Relaxed structures: MgNb2B6

In MgNb2B6, every Mg atom was replaced by Al, Sc or Zn. Each began in the structure of MgNb2B6, and the atoms and the lattice relaxed within its symmetry.

MgNb2B6 (P6/mmm), relaxed in BEEF-vdW (VASP):
{"group": "P6/mmm", "cell": {"a": 5.339, "c": 3.361}, "sites": [["B", "6k", 0, 0.3321, 0.5], ["Mg", "1a", 0, 0, 0], ["Nb", "2c", "1/3", "2/3", 0]]}

MgNb2B6 (P6/mmm), relaxed in r2SCAN+rVV10 (VASP):
{"group": "P6/mmm", "cell": {"a": 5.337, "c": 3.366}, "sites": [["B", "6k", 0, 0.3314, 0.5], ["Mg", "1a", 0, 0, 0], ["Nb", "2c", "1/3", "2/3", 0]]}

MgNb2B6 (P6/mmm), relaxed in HSE06 (our DFT code):
{"group": "P6/mmm", "cell": {"a": 5.316, "c": 3.335}, "sites": [["B", "6k", 0, 0.3325, 0.5], ["Mg", "1a", 0, 0, 0], ["Nb", "2c", "1/3", "2/3", 0]]}

MgNb2B6 (P6/mmm), relaxed in HSEsol (our DFT code):
{"group": "P6/mmm", "cell": {"a": 5.299, "c": 3.315}, "sites": [["B", "6k", 0, 0.3325, 0.5], ["Mg", "1a", 0, 0, 0], ["Nb", "2c", "1/3", "2/3", 0]]}

AlNb2B6 (P6/mmm), relaxed in r2SCAN (our DFT code):
{"group": "P6/mmm", "cell": {"a": 5.284, "c": 3.331}, "sites": [["Al", "1a", 0, 0, 0], ["B", "6k", 0, 0.3295, 0.5], ["Nb", "2c", "1/3", "2/3", 0]]}

AlNb2B6 (P6/mmm), relaxed in PBEsol (our DFT code):
{"group": "P6/mmm", "cell": {"a": 5.277, "c": 3.3}, "sites": [["Al", "1a", 0, 0, 0], ["B", "6k", 0, 0.3299, 0.5], ["Nb", "2c", "1/3", "2/3", 0]]}

AlNb2B6 (P6/mmm), relaxed in BEEF-vdW (VASP):
{"group": "P6/mmm", "cell": {"a": 5.294, "c": 3.333}, "sites": [["Al", "1a", 0, 0, 0], ["B", "6k", 0, 0.3295, 0.5], ["Nb", "2c", "1/3", "2/3", 0]]}

AlNb2B6 (P6/mmm), relaxed in LDA (GPAW):
{"group": "P6/mmm", "cell": {"a": 5.237, "c": 3.272}, "sites": [["Al", "1a", 0, 0, 0], ["B", "6k", 0, 0.3298, 0.5], ["Nb", "2c", "1/3", "2/3", 0]]}

AlNb2B6 (P6/mmm), relaxed in r2SCAN+rVV10 (VASP):
{"group": "P6/mmm", "cell": {"a": 5.295, "c": 3.337}, "sites": [["Al", "1a", 0, 0, 0], ["B", "6k", 0, 0.3288, 0.5], ["Nb", "2c", "1/3", "2/3", 0]]}

AlNb2B6 (P6/mmm), relaxed in HSE06 (our DFT code):
{"group": "P6/mmm", "cell": {"a": 5.27, "c": 3.309}, "sites": [["Al", "1a", 0, 0, 0], ["B", "6k", 0, 0.3298, 0.5], ["Nb", "2c", "1/3", "2/3", 0]]}

AlNb2B6 (P6/mmm), relaxed in HSEsol (our DFT code):
{"group": "P6/mmm", "cell": {"a": 5.256, "c": 3.288}, "sites": [["Al", "1a", 0, 0, 0], ["B", "6k", 0, 0.3299, 0.5], ["Nb", "2c", "1/3", "2/3", 0]]}

ScNb2B6 (P6/mmm), relaxed in BEEF-vdW (VASP):
{"group": "P6/mmm", "cell": {"a": 5.379, "c": 3.368}, "sites": [["B", "6k", 0, 0.3336, 0.5], ["Nb", "2c", "1/3", "2/3", 0], ["Sc", "1a", 0, 0, 0]]}

ScNb2B6 (P6/mmm), relaxed in r2SCAN+rVV10 (VASP):
{"group": "P6/mmm", "cell": {"a": 5.381, "c": 3.378}, "sites": [["B", "6k", 0, 0.3333, 0.5], ["Nb", "2c", "1/3", "2/3", 0], ["Sc", "1a", 0, 0, 0]]}

ScNb2B6 (P6/mmm), relaxed in HSE06 (our DFT code):
{"group": "P6/mmm", "cell": {"a": 5.358, "c": 3.344}, "sites": [["B", "6k", 0, 0.3339, 0.5], ["Nb", "2c", "1/3", "2/3", 0], ["Sc", "1a", 0, 0, 0]]}

ScNb2B6 (P6/mmm), relaxed in HSEsol (our DFT code):
{"group": "P6/mmm", "cell": {"a": 5.34, "c": 3.32}, "sites": [["B", "6k", 0, 0.3338, 0.5], ["Nb", "2c", "1/3", "2/3", 0], ["Sc", "1a", 0, 0, 0]]}

ZnNb2B6 (P6/mmm), relaxed in PBEsol (our DFT code):
{"group": "P6/mmm", "cell": {"a": 5.299, "c": 3.33}, "sites": [["B", "6k", 0, 0.3324, 0.5], ["Nb", "2c", "1/3", "2/3", 0], ["Zn", "1a", 0, 0, 0]]}

ZnNb2B6 (P6/mmm), relaxed in BEEF-vdW (VASP):
{"group": "P6/mmm", "cell": {"a": 5.321, "c": 3.376}, "sites": [["B", "6k", 0, 0.3325, 0.5], ["Nb", "2c", "1/3", "2/3", 0], ["Zn", "1a", 0, 0, 0]]}

ZnNb2B6 (P6/mmm), relaxed in LDA (GPAW):
{"group": "P6/mmm", "cell": {"a": 5.255, "c": 3.301}, "sites": [["B", "6k", 0, 0.3324, 0.5], ["Nb", "2c", "1/3", "2/3", 0], ["Zn", "1a", 0, 0, 0]]}

ZnNb2B6 (P6/mmm), relaxed in r2SCAN+rVV10 (VASP):
{"group": "P6/mmm", "cell": {"a": 5.319, "c": 3.379}, "sites": [["B", "6k", 0, 0.3317, 0.5], ["Nb", "2c", "1/3", "2/3", 0], ["Zn", "1a", 0, 0, 0]]}

ZnNb2B6 (P6/mmm), relaxed in HSE06 (our DFT code):
{"group": "P6/mmm", "cell": {"a": 5.301, "c": 3.347}, "sites": [["B", "6k", 0, 0.3328, 0.5], ["Nb", "2c", "1/3", "2/3", 0], ["Zn", "1a", 0, 0, 0]]}

ZnNb2B6 (P6/mmm), relaxed in HSEsol (our DFT code):
{"group": "P6/mmm", "cell": {"a": 5.283, "c": 3.322}, "sites": [["B", "6k", 0, 0.3327, 0.5], ["Nb", "2c", "1/3", "2/3", 0], ["Zn", "1a", 0, 0, 0]]}

AlNb2B6 (P6/mmm), held on the lattice of MgNb2B6, relaxed in r2SCAN (our DFT code):
{"group": "P6/mmm", "cell": {"a": 5.33, "c": 3.357}, "sites": [["Al", "1a", 0, 0, 0], ["B", "6k", 0, 0.3296, 0.5], ["Nb", "2c", "1/3", "2/3", 0]]}

AlNb2B6 (P6/mmm), held on the lattice of MgNb2B6, relaxed in PBEsol (our DFT code):
{"group": "P6/mmm", "cell": {"a": 5.318, "c": 3.327}, "sites": [["Al", "1a", 0, 0, 0], ["B", "6k", 0, 0.3301, 0.5], ["Nb", "2c", "1/3", "2/3", 0]]}

AlNb2B6 (P6/mmm), held on the lattice of MgNb2B6, relaxed in BEEF-vdW (VASP):
{"group": "P6/mmm", "cell": {"a": 5.339, "c": 3.361}, "sites": [["Al", "1a", 0, 0, 0], ["B", "6k", 0, 0.3297, 0.5], ["Nb", "2c", "1/3", "2/3", 0]]}

AlNb2B6 (P6/mmm), held on the lattice of MgNb2B6, relaxed in LDA (GPAW):
{"group": "P6/mmm", "cell": {"a": 5.273, "c": 3.301}, "sites": [["Al", "1a", 0, 0, 0], ["B", "6k", 0, 0.3301, 0.5], ["Nb", "2c", "1/3", "2/3", 0]]}

AlNb2B6 (P6/mmm), held on the lattice of MgNb2B6, relaxed in r2SCAN+rVV10 (VASP):
{"group": "P6/mmm", "cell": {"a": 5.337, "c": 3.366}, "sites": [["Al", "1a", 0, 0, 0], ["B", "6k", 0, 0.329, 0.5], ["Nb", "2c", "1/3", "2/3", 0]]}

AlNb2B6 (P6/mmm), held on the lattice of MgNb2B6, relaxed in HSE06 (our DFT code):
{"group": "P6/mmm", "cell": {"a": 5.316, "c": 3.335}, "sites": [["Al", "1a", 0, 0, 0], ["B", "6k", 0, 0.33, 0.5], ["Nb", "2c", "1/3", "2/3", 0]]}

AlNb2B6 (P6/mmm), held on the lattice of MgNb2B6, relaxed in HSEsol (our DFT code):
{"group": "P6/mmm", "cell": {"a": 5.3, "c": 3.315}, "sites": [["Al", "1a", 0, 0, 0], ["B", "6k", 0, 0.3301, 0.5], ["Nb", "2c", "1/3", "2/3", 0]]}
